Relaxed structures: SnGe

In SnGe, a fraction x of the Ge atoms was replaced by C. Every composition used one cell of 8 atoms with 4 of these sites, and the atoms and the lattice relaxed.

Sn4Ge3C (Cm), relaxed in r2SCAN (VASP):
{"group": "Cm", "cell": {"a": 13.651, "b": 4.132, "c": 7.238, "beta": 99.29}, "sites": [["C", "2a", 0.1522, 0.5, 0.7444], ["Ge", "2a", 0.0954, 0.5, 0.9853], ["Ge", "2a", 0.3553, 0, 0.258], ["Ge", "2a", 0.4107, 0, 0.9583], ["Sn", "2a", 0.1084, 0, 0.5871], ["Sn", "2a", 0.1593, 0, 0.2063], ["Sn", "2a", 0.3166, 0.5, 0.7915], ["Sn", "2a", 0.4021, 0.5, 0.4691]]}

Sn4Ge3C (Cm), relaxed in PBEsol (VASP):
{"group": "Cm", "cell": {"a": 13.615, "b": 4.11, "c": 7.21, "beta": 99.27}, "sites": [["C", "2a", 0.1517, 0.5, 0.7435], ["Ge", "2a", 0.0958, 0.5, 0.9845], ["Ge", "2a", 0.3555, 0, 0.2567], ["Ge", "2a", 0.4115, 0, 0.9565], ["Sn", "2a", 0.1086, 0, 0.5894], ["Sn", "2a", 0.1592, 0, 0.2081], ["Sn", "2a", 0.3155, 0.5, 0.7912], ["Sn", "2a", 0.4023, 0.5, 0.4701]]}

Sn2GeC (C2/m), relaxed in PBEsol (VASP):
{"group": "C2/m", "cell": {"a": 13.104, "b": 3.867, "c": 6.903, "beta": 97.96}, "sites": [["C", "4i", 0.1454, 0.5, 0.7428], ["Ge", "4i", 0.095, 0.5, 0.0007], ["Sn", "4i", 0.1046, 0, 0.5793], ["Sn", "4i", 0.1837, 0, 0.2185]]}

Sn4GeC3 (Cm), relaxed in PBEsol (VASP):
{"group": "Cm", "cell": {"a": 12.122, "b": 3.656, "c": 6.873, "beta": 96.24}, "sites": [["C", "2a", 0.0981, 0.5, 0.9986], ["C", "2a", 0.1415, 0.5, 0.8087], ["C", "2a", 0.3496, 0, 0.2282], ["Ge", "2a", 0.4317, 0, 0.9946], ["Sn", "2a", 0.1074, 0, 0.6015], ["Sn", "2a", 0.1617, 0, 0.1871], ["Sn", "2a", 0.3216, 0.5, 0.7779], ["Sn", "2a", 0.3884, 0.5, 0.4034]]}

SnC (C2/m), relaxed in r2SCAN (VASP):
{"group": "C2/m", "cell": {"a": 10.294, "b": 3.5, "c": 7.563, "beta": 99.52}, "sites": [["C", "4i", 0.0725, 0.5, 0.005], ["C", "4i", 0.1649, 0.5, 0.1721], ["Sn", "4i", 0.1217, 0, 0.8195], ["Sn", "4i", 0.1461, 0, 0.3708]]}

SnC (C2/m), relaxed in PBEsol (VASP):
{"group": "C2/m", "cell": {"a": 10.274, "b": 3.476, "c": 7.46, "beta": 98.99}, "sites": [["C", "4i", 0.072, 0.5, 0.0054], ["C", "4i", 0.1641, 0.5, 0.1726], ["Sn", "4i", 0.1223, 0, 0.8164], ["Sn", "4i", 0.1458, 0, 0.3739]]}
